Ga2Al4P3Sb3 (P3m1)

Ga2Al4P3Sb3 was derived from Ga2Al4P3As3 (P3m1; itself made from AlAs by substitution) by replacing As by Sb.

How was it computed?
The geometry is from r2SCAN (our DFT code, 500 eV cutoff) under symmetry constraints. Single-point runs followed with the hybrid HSE06 (VASP).

Computing times, on virtual CPUs of a shared AMD EPYC server
Method | k-points | One run
r2SCAN (our DFT code) | 10×10×2 | 1.8 min on 1 CPU
r2SCAN (VASP) | 10×10×2 | not given
r2SCAN+rVV10 (VASP) | 10×10×2 | not given
HLE17 (VASP) | 10×10×2 | not given
HSE06 (VASP) | 6×6×1 | not given
HISS (our DFT code) | 6×6×1 | 67 s on 2 CPUs
One run is the wall time to compute the 12-atom cell from scratch, at fixed geometry with those k-points, plus any analysis of its bands, orbitals and charges, which differs between methods.

Spin-orbit coupling is left out of the properties listed below, though the crystal holds Sb. The formation energy's elemental references include orthorhombic P. For the thermal conductivity, force constants were fitted to randomly displaced supercells, with k-meshes of their own, for the phonons' Boltzmann equation with three-phonon, four-phonon and isotope scattering. The crystal is perfect, ordered and at its 0 K volume, and conduction and scattering by electrons are left out. With r2SCAN or PBEsol, half of about 90 measured crystals came within a fifth and nine in ten within a factor of 2, not counting the softest and most anharmonic, for which no value is given. Where a gap was too narrow for Born charges, long-range dipole forces are left out, which in tests changed a value by up to about 10%. A random alloy can conduct several times less than an ordered one, and tens of times less if its masses differ widely. A learned potential lacks long-range dipole forces, and is typically 10 to 25% from DFT.

What does the calculation predict?
Property | r2SCAN | HSE06
Band gap (eV) | 0.00 | 0.29
Formation energy (eV/atom) | −0.344 | n/a
Volume per atom (Å³) | 24.73 | n/a
Mean lattice thermal conductivity at 300 K (W/(m K)) | 18.7 | n/a

It has no band gap in r2SCAN. PBEsol in our DFT code disagrees on the formation energy, giving −0.212 eV/atom. The hybrid HISS in our DFT code disagrees on the band gap, giving 0.55 eV.

What is known of its stability?
At 0 K, r2SCAN finds no imaginary vibration at the zone centre.

Where are the atoms?
The crystal is trigonal, P3m1 (No. 156), with a = 4.102 Å, c = 20.365 Å. Its sites are Al 1b (1/3, 2/3, 0.9981), 1c (2/3, 1/3, 0.1799), 1c (2/3, 1/3, 0.5133), 1b (1/3, 2/3, 0.6648); P 1c (2/3, 1/3, 0.2967), 1c (2/3, 1/3, 0.6302), 1b (1/3, 2/3, 0.7819); Ga 1b (1/3, 2/3, 0.3320), 1c (2/3, 1/3, 0.8173); Sb 1b (1/3, 2/3, 0.1284), 1b (1/3, 2/3, 0.4620), 1c (2/3, 1/3, 0.9474).